Relaxed structures: MnCo3O4

In MnCo3O4, one O atom in 12 (4-fold site) was replaced by N, F or P. All runs used one cell of 24 atoms, in which the atoms and the lattice relaxed.

MnCo3O4 (C2/m), spin-polarized, relaxed in PBEsol:
{"group": "C2/m", "cell": {"a": 5.503, "b": 9.86, "c": 2.797, "beta": 90.08}, "sites": [["Co", "2b", 0, 0.5, 0], ["Co", "4f", 0.25, 0.25, 0.5], ["Mn", "2a", 0, 0, 0], ["O", "4g", 0, 0.3091, 0], ["O", "4i", 0.2386, 0, 0.5004]]}

N substituting for O (4-fold site) in MnCo3O4 (C2/m), 1 in 12, spin-polarized, relaxed in PBEsol:
24
Lattice="-5.6355 0 2.9387 2.8631 -4.2452 3.029 2.8631 4.2452 3.029" pbc="T T T"
O -1.308 0 1.444
O 1.368 0 1.709
Co -2.727 0 2.986
Mn -0.084 0 3.033
O 0.051 -2.305 3.131
O 0.051 2.305 3.131
N -1.532 0 4.431
O 1.402 0 4.358
Co 4.202 -2.149 4.534
Co 4.202 2.149 4.534
Co 1.651 -2.067 4.592
Co -1.258 -1.887 4.558
Co -1.258 1.887 4.558
Co 1.651 2.067 4.592
Co -2.722 0 5.845
O -2.781 -2.302 5.875
Mn 0.011 0 5.939
O -2.781 2.302 5.875
O 0.061 -2.244 6.015
Co 2.823 0 5.995
O 0.061 2.244 6.015
O -1.463 0 7.335
O 1.451 0 7.542
Mn 0.105 0 8.929
